Relaxed structures: RuAl3

In RuAl3, every Ru atom was replaced by Rh, Ag or Pt. Each began in the structure of RuAl3, and the atoms and the lattice relaxed within its symmetry.

RuAl3 (P63/mmc), relaxed in OFR2 (VASP):
{"group": "P6_3/mmc", "cell": {"a": 4.201, "c": 7.926}, "sites": [["Al", "2b", 0, 0, 0.25], ["Al", "4f", "1/3", "2/3", 0.5784], ["Ru", "2c", "1/3", "2/3", 0.25]]}

RhAl3 (P63/mmc), relaxed in OFR2 (VASP):
{"group": "P6_3/mmc", "cell": {"a": 4.245, "c": 7.724}, "sites": [["Al", "2b", 0, 0, 0.25], ["Al", "4f", "1/3", "2/3", 0.5792], ["Rh", "2c", "1/3", "2/3", 0.25]]}

RhAl3 (P63/mmc), relaxed in HSE06 (VASP):
{"group": "P6_3/mmc", "cell": {"a": 4.247, "c": 7.721}, "sites": [["Al", "2b", 0, 0, 0.25], ["Al", "4f", "1/3", "2/3", 0.5782], ["Rh", "2c", "1/3", "2/3", 0.25]]}

AgAl3 (P63/mmc), unstable to distortion according to a learned potential, relaxed in OFR2 (VASP):
{"group": "P6_3/mmc", "cell": {"a": 4.501, "c": 8.098}, "sites": [["Ag", "2c", "1/3", "2/3", 0.25], ["Al", "2b", 0, 0, 0.25], ["Al", "4f", "1/3", "2/3", 0.5784]]}

AgAl3 (P63/mmc), unstable to distortion according to a learned potential, relaxed in HSE06 (VASP):
{"group": "P6_3/mmc", "cell": {"a": 4.472, "c": 8.469}, "sites": [["Ag", "2c", "1/3", "2/3", 0.25], ["Al", "2b", 0, 0, 0.25], ["Al", "4f", "1/3", "2/3", 0.5764]]}

PtAl3 (P63/mmc), unstable to distortion according to a learned potential, relaxed in OFR2 (VASP):
{"group": "P6_3/mmc", "cell": {"a": 4.368, "c": 7.603}, "sites": [["Al", "2b", 0, 0, 0.25], ["Al", "4f", "1/3", "2/3", 0.5791], ["Pt", "2c", "1/3", "2/3", 0.25]]}

AgAl3 (P63/mmc), held on the lattice of RuAl3, relaxed in r2SCAN (VASP):
{"group": "P6_3/mmc", "cell": {"a": 4.206, "c": 7.944}, "sites": [["Ag", "2c", "1/3", "2/3", 0.25], ["Al", "2b", 0, 0, 0.25], ["Al", "4f", "1/3", "2/3", 0.5765]]}

AgAl3 (P63/mmc), held on the lattice of RuAl3, relaxed in PBEsol (VASP):
{"group": "P6_3/mmc", "cell": {"a": 4.206, "c": 7.928}, "sites": [["Ag", "2c", "1/3", "2/3", 0.25], ["Al", "2b", 0, 0, 0.25], ["Al", "4f", "1/3", "2/3", 0.576]]}

AgAl3 (P63/mmc), held on the lattice of RuAl3, relaxed in OFR2 (VASP):
{"group": "P6_3/mmc", "cell": {"a": 4.201, "c": 7.926}, "sites": [["Ag", "2c", "1/3", "2/3", 0.25], ["Al", "2b", 0, 0, 0.25], ["Al", "4f", "1/3", "2/3", 0.5767]]}

AgAl3 (P63/mmc), held on the lattice of RuAl3, relaxed in HSE06 (VASP):
{"group": "P6_3/mmc", "cell": {"a": 4.193, "c": 7.94}, "sites": [["Ag", "2c", "1/3", "2/3", 0.25], ["Al", "2b", 0, 0, 0.25], ["Al", "4f", "1/3", "2/3", 0.5758]]}
